Relaxed structures: Al4SiC4

Biaxial strain was applied to Al4SiC4 in the (0001) plane. Positive strain is tensile. The atoms and the rest of the lattice relaxed, so that the only stress is the imposed one.

Al4SiC4 (P63mc), relaxed in r2SCAN-L (VASP):
{"group": "P6_3mc", "cell": {"a": 3.269, "c": 21.68}, "sites": [["Al", "2a", 0, 0, 0.4973], ["Al", "2b", "1/3", "2/3", 0.0819], ["Al", "2b", "1/3", "2/3", 0.3011], ["Al", "2b", "1/3", "2/3", 0.8929], ["C", "2a", 0, 0, 0.0974], ["C", "2a", 0, 0, 0.3463], ["C", "2b", "1/3", "2/3", 0.2109], ["C", "2b", "1/3", "2/3", 0.9809], ["Si", "2a", 0, 0, 0.1833]]}

Al4SiC4 (P63mc), -1% biaxial strain in the (0001) plane, relaxed in HSE06 (VASP):
{"group": "P6_3mc", "cell": {"a": 3.236, "c": 21.734}, "sites": [["Al", "2a", 0, 0, 0.4973], ["Al", "2b", "1/3", "2/3", 0.0824], ["Al", "2b", "1/3", "2/3", 0.3007], ["Al", "2b", "1/3", "2/3", 0.8928], ["C", "2a", 0, 0, 0.0979], ["C", "2a", 0, 0, 0.3461], ["C", "2b", "1/3", "2/3", 0.2108], ["C", "2b", "1/3", "2/3", 0.9805], ["Si", "2a", 0, 0, 0.1834]]}

Al4SiC4 (P63mc), -1% biaxial strain in the (0001) plane, relaxed in PBEsol (GPAW):
{"group": "P6_3mc", "cell": {"a": 3.249, "c": 21.811}, "sites": [["Al", "2a", 0, 0, 0.4973], ["Al", "2b", "1/3", "2/3", 0.0824], ["Al", "2b", "1/3", "2/3", 0.3007], ["Al", "2b", "1/3", "2/3", 0.8929], ["C", "2a", 0, 0, 0.0978], ["C", "2a", 0, 0, 0.3461], ["C", "2b", "1/3", "2/3", 0.2106], ["C", "2b", "1/3", "2/3", 0.9807], ["Si", "2a", 0, 0, 0.1835]]}

Al4SiC4 (P63mc), -1% biaxial strain in the (0001) plane, relaxed in r2SCAN (VASP):
{"group": "P6_3mc", "cell": {"a": 3.241, "c": 21.727}, "sites": [["Al", "2a", 0, 0, 0.4974], ["Al", "2b", "1/3", "2/3", 0.0822], ["Al", "2b", "1/3", "2/3", 0.3009], ["Al", "2b", "1/3", "2/3", 0.8929], ["C", "2a", 0, 0, 0.0976], ["C", "2a", 0, 0, 0.3462], ["C", "2b", "1/3", "2/3", 0.2108], ["C", "2b", "1/3", "2/3", 0.9807], ["Si", "2a", 0, 0, 0.1833]]}

Al4SiC4 (P63mc), -1% biaxial strain in the (0001) plane, relaxed in r2SCAN-L (VASP):
{"group": "P6_3mc", "cell": {"a": 3.236, "c": 21.739}, "sites": [["Al", "2a", 0, 0, 0.4972], ["Al", "2b", "1/3", "2/3", 0.0819], ["Al", "2b", "1/3", "2/3", 0.3011], ["Al", "2b", "1/3", "2/3", 0.8928], ["C", "2a", 0, 0, 0.0977], ["C", "2a", 0, 0, 0.3463], ["C", "2b", "1/3", "2/3", 0.2111], ["C", "2b", "1/3", "2/3", 0.9806], ["Si", "2a", 0, 0, 0.1834]]}

Al4SiC4 (P63mc), -2% biaxial strain in the (0001) plane, relaxed in HSE06 (VASP):
{"group": "P6_3mc", "cell": {"a": 3.204, "c": 21.793}, "sites": [["Al", "2a", 0, 0, 0.4973], ["Al", "2b", "1/3", "2/3", 0.0824], ["Al", "2b", "1/3", "2/3", 0.3007], ["Al", "2b", "1/3", "2/3", 0.8928], ["C", "2a", 0, 0, 0.0982], ["C", "2a", 0, 0, 0.3461], ["C", "2b", "1/3", "2/3", 0.211], ["C", "2b", "1/3", "2/3", 0.9802], ["Si", "2a", 0, 0, 0.1835]]}

Al4SiC4 (P63mc), -2% biaxial strain in the (0001) plane, relaxed in PBEsol (GPAW):
{"group": "P6_3mc", "cell": {"a": 3.216, "c": 21.878}, "sites": [["Al", "2a", 0, 0, 0.4973], ["Al", "2b", "1/3", "2/3", 0.0823], ["Al", "2b", "1/3", "2/3", 0.3006], ["Al", "2b", "1/3", "2/3", 0.8928], ["C", "2a", 0, 0, 0.0981], ["C", "2a", 0, 0, 0.3461], ["C", "2b", "1/3", "2/3", 0.2109], ["C", "2b", "1/3", "2/3", 0.9804], ["Si", "2a", 0, 0, 0.1836]]}

Al4SiC4 (P63mc), -2% biaxial strain in the (0001) plane, relaxed in r2SCAN (VASP):
{"group": "P6_3mc", "cell": {"a": 3.208, "c": 21.786}, "sites": [["Al", "2a", 0, 0, 0.4974], ["Al", "2b", "1/3", "2/3", 0.0821], ["Al", "2b", "1/3", "2/3", 0.3008], ["Al", "2b", "1/3", "2/3", 0.8929], ["C", "2a", 0, 0, 0.0979], ["C", "2a", 0, 0, 0.3462], ["C", "2b", "1/3", "2/3", 0.211], ["C", "2b", "1/3", "2/3", 0.9803], ["Si", "2a", 0, 0, 0.1834]]}

Al4SiC4 (P63mc), -2% biaxial strain in the (0001) plane, relaxed in r2SCAN-L (VASP):
{"group": "P6_3mc", "cell": {"a": 3.204, "c": 21.8}, "sites": [["Al", "2a", 0, 0, 0.4972], ["Al", "2b", "1/3", "2/3", 0.0819], ["Al", "2b", "1/3", "2/3", 0.301], ["Al", "2b", "1/3", "2/3", 0.8927], ["C", "2a", 0, 0, 0.098], ["C", "2a", 0, 0, 0.3462], ["C", "2b", "1/3", "2/3", 0.2113], ["C", "2b", "1/3", "2/3", 0.9802], ["Si", "2a", 0, 0, 0.1835]]}

Al4SiC4 (P63mc), -3% biaxial strain in the (0001) plane, relaxed in HSE06 (VASP):
{"group": "P6_3mc", "cell": {"a": 3.171, "c": 21.858}, "sites": [["Al", "2a", 0, 0, 0.4973], ["Al", "2b", "1/3", "2/3", 0.0823], ["Al", "2b", "1/3", "2/3", 0.3006], ["Al", "2b", "1/3", "2/3", 0.8927], ["C", "2a", 0, 0, 0.0985], ["C", "2a", 0, 0, 0.346], ["C", "2b", "1/3", "2/3", 0.2112], ["C", "2b", "1/3", "2/3", 0.9798], ["Si", "2a", 0, 0, 0.1836]]}

Al4SiC4 (P63mc), -3% biaxial strain in the (0001) plane, relaxed in PBEsol (GPAW):
{"group": "P6_3mc", "cell": {"a": 3.183, "c": 21.947}, "sites": [["Al", "2a", 0, 0, 0.4973], ["Al", "2b", "1/3", "2/3", 0.0822], ["Al", "2b", "1/3", "2/3", 0.3005], ["Al", "2b", "1/3", "2/3", 0.8927], ["C", "2a", 0, 0, 0.0985], ["C", "2a", 0, 0, 0.3461], ["C", "2b", "1/3", "2/3", 0.2111], ["C", "2b", "1/3", "2/3", 0.98], ["Si", "2a", 0, 0, 0.1837]]}

Al4SiC4 (P63mc), -3% biaxial strain in the (0001) plane, relaxed in r2SCAN (VASP):
{"group": "P6_3mc", "cell": {"a": 3.176, "c": 21.848}, "sites": [["Al", "2a", 0, 0, 0.4974], ["Al", "2b", "1/3", "2/3", 0.0821], ["Al", "2b", "1/3", "2/3", 0.3008], ["Al", "2b", "1/3", "2/3", 0.8928], ["C", "2a", 0, 0, 0.0982], ["C", "2a", 0, 0, 0.3461], ["C", "2b", "1/3", "2/3", 0.2113], ["C", "2b", "1/3", "2/3", 0.98], ["Si", "2a", 0, 0, 0.1835]]}

Al4SiC4 (P63mc), -3% biaxial strain in the (0001) plane, relaxed in r2SCAN-L (VASP):
{"group": "P6_3mc", "cell": {"a": 3.171, "c": 21.865}, "sites": [["Al", "2a", 0, 0, 0.4972], ["Al", "2b", "1/3", "2/3", 0.0819], ["Al", "2b", "1/3", "2/3", 0.3009], ["Al", "2b", "1/3", "2/3", 0.8927], ["C", "2a", 0, 0, 0.0984], ["C", "2a", 0, 0, 0.3462], ["C", "2b", "1/3", "2/3", 0.2115], ["C", "2b", "1/3", "2/3", 0.9798], ["Si", "2a", 0, 0, 0.1836]]}

Al4SiC4 (P63mc), -3% biaxial strain in the (0001) plane, other dimensions held, relaxed in HSE06 (VASP):
{"group": "P6_3mc", "cell": {"a": 3.171, "c": 21.674}, "sites": [["Al", "2a", 0, 0, 0.4974], ["Al", "2b", "1/3", "2/3", 0.0823], ["Al", "2b", "1/3", "2/3", 0.3006], ["Al", "2b", "1/3", "2/3", 0.8928], ["C", "2a", 0, 0, 0.0982], ["C", "2a", 0, 0, 0.346], ["C", "2b", "1/3", "2/3", 0.211], ["C", "2b", "1/3", "2/3", 0.9801], ["Si", "2a", 0, 0, 0.1836]]}

Al4SiC4 (P63mc), -3% biaxial strain in the (0001) plane, other dimensions held, relaxed in PBEsol (GPAW):
{"group": "P6_3mc", "cell": {"a": 3.183, "c": 21.747}, "sites": [["Al", "2a", 0, 0, 0.4974], ["Al", "2b", "1/3", "2/3", 0.0821], ["Al", "2b", "1/3", "2/3", 0.3006], ["Al", "2b", "1/3", "2/3", 0.8928], ["C", "2a", 0, 0, 0.0982], ["C", "2a", 0, 0, 0.3461], ["C", "2b", "1/3", "2/3", 0.2109], ["C", "2b", "1/3", "2/3", 0.9803], ["Si", "2a", 0, 0, 0.1837]]}

Al4SiC4 (P63mc), -3% biaxial strain in the (0001) plane, other dimensions held, relaxed in r2SCAN (VASP):
{"group": "P6_3mc", "cell": {"a": 3.176, "c": 21.67}, "sites": [["Al", "2a", 0, 0, 0.4975], ["Al", "2b", "1/3", "2/3", 0.082], ["Al", "2b", "1/3", "2/3", 0.3008], ["Al", "2b", "1/3", "2/3", 0.8928], ["C", "2a", 0, 0, 0.098], ["C", "2a", 0, 0, 0.3461], ["C", "2b", "1/3", "2/3", 0.2111], ["C", "2b", "1/3", "2/3", 0.9802], ["Si", "2a", 0, 0, 0.1834]]}

Al4SiC4 (P63mc), -3% biaxial strain in the (0001) plane, other dimensions held, relaxed in r2SCAN-L (VASP):
{"group": "P6_3mc", "cell": {"a": 3.171, "c": 21.681}, "sites": [["Al", "2a", 0, 0, 0.4973], ["Al", "2b", "1/3", "2/3", 0.0818], ["Al", "2b", "1/3", "2/3", 0.3009], ["Al", "2b", "1/3", "2/3", 0.8927], ["C", "2a", 0, 0, 0.0981], ["C", "2a", 0, 0, 0.3462], ["C", "2b", "1/3", "2/3", 0.2114], ["C", "2b", "1/3", "2/3", 0.9801], ["Si", "2a", 0, 0, 0.1836]]}
